Crystal record: TeOsO6 (P4/mmm)

This crystal was built from WMoO6 (P4/mmm; itself made from WO3 by substitution) by replacing W by Te, then replacing Mo by Os.

We optimised the atoms and lattice with plane-wave PBE in VASP, keeping the symmetry. For comparison we relaxed it with the machine-learned potential MACE-MPA-0.

Computing times, on virtual CPUs of a shared server
Method | k-points | One run
PBE (VASP) | 7×7×10 | 2.1 min on 1 CPU
LAK (VASP) | 7×7×10 | 3.1 min on 2 CPUs
MACE-MPA-0 | n/a | under 1 s on 1 CPU
One run is the wall time to compute the 8-atom cell from scratch, at fixed geometry with those k-points, plus any analysis of its bands, orbitals and charges, which differs between methods.

A machine-learned potential finds that this structure, once disturbed, distorts and gains at least 99 meV per atom. The density of states is a broadened average over interpolated bands, and can be 20% or more from the value at the Fermi level itself.

Formation energy (eV/atom): PBE gives −0.697
Volume per atom (Å³): PBE gives 14.27, MACE-MPA-0 gives 14.05
Bulk modulus (GPa): MACE-MPA-0 gives 125
Density of states at E_F (states/eV per atom): PBE gives 0.59

It has no band gap in PBE, and the states at the Fermi level are mainly Os d and O p.

At 0 K, MACE-MPA-0 finds it unstable, with imaginary vibration at the zone centre (down to 138i cm⁻¹).

{"space_group": "P4/mmm (No. 123)", "abc_angstrom": [5.469, 5.469, 3.817], "angles": [90, 90, 90], "sites": [["O", "4j", 0.2548, 0.2548, 0], ["O", "1b", 0, 0, 0.5], ["O", "1d", 0.5, 0.5, 0.5], ["Os", "1c", 0.5, 0.5, 0], ["Te", "1a", 0, 0, 0]]}